Relaxed structures: MnZnSe2

Films of MnZnSe2 with (11-20) faces were cut to different thicknesses. Each has the bulk's composition, and bare surfaces. The in-plane lattice was held at the bulk's, and all atoms relaxed.

MnZnSe2 (P3m1), spin-polarized, relaxed in PBEsol (GPAW):
{"group": "P3m1", "cell": {"a": 4.042, "c": 6.642}, "sites": [["Mn", "1b", "1/3", "2/3", 0.4961], ["Se", "1b", "1/3", "2/3", 0.1199], ["Se", "1c", "2/3", "1/3", 0.6321], ["Zn", "1c", "2/3", "1/3", 0.9999]]}

The (11-20) surface of MnZnSe2 (P3m1), 4.0 Å film, spin-polarized, relaxed in PBEsol (GPAW):
8
Lattice="6.6415 0 0 0 7.0004 0 0 0 15.0224" pbc="T T F"
Se 2.325 5.829 6.257
Se 5.717 1.194 6.389
Zn 0.146 6.196 7.14
Mn 3.448 0.783 7.225
Mn 3.448 4.283 7.797
Zn 0.146 2.695 7.882
Se 5.717 4.694 8.634
Se 2.325 2.329 8.765

The (11-20) surface of MnZnSe2 (P3m1), 6.1 Å film, spin-polarized, relaxed in PBEsol (GPAW):
12
Lattice="6.6415 0 0 0 7.0004 0 0 0 17.0448" pbc="T T F"
Se 2.407 5.677 6.326
Se 5.82 1.28 6.402
Mn 3.468 0.812 6.864
Zn 0.192 6.211 6.962
Se 2.367 2.329 8.522
Zn 6.497 2.286 8.522
Mn 3.18 4.743 8.522
Se 5.733 4.686 8.522
Zn 0.192 6.211 10.083
Mn 3.468 0.812 10.18
Se 5.82 1.28 10.642
Se 2.407 5.677 10.719

The (11-20) surface of MnZnSe2 (P3m1), 8.1 Å film, spin-polarized, relaxed in PBEsol (GPAW):
16
Lattice="6.6415 0 0 0 7.0004 0 0 0 19.0672" pbc="T T F"
Se 2.423 5.722 6.25
Se 5.823 1.244 6.424
Zn 0.251 6.219 7.044
Mn 3.529 0.741 7.089
Mn 3.23 4.707 8.361
Zn 6.535 2.328 8.457
Se 5.751 4.69 8.543
Se 2.371 2.351 8.603
Se 5.751 1.19 10.524
Se 2.371 5.851 10.465
Zn 6.535 5.828 10.611
Mn 3.23 1.207 10.706
Zn 0.251 2.718 12.024
Mn 3.529 4.241 11.978
Se 5.823 4.744 12.643
Se 2.423 2.221 12.817
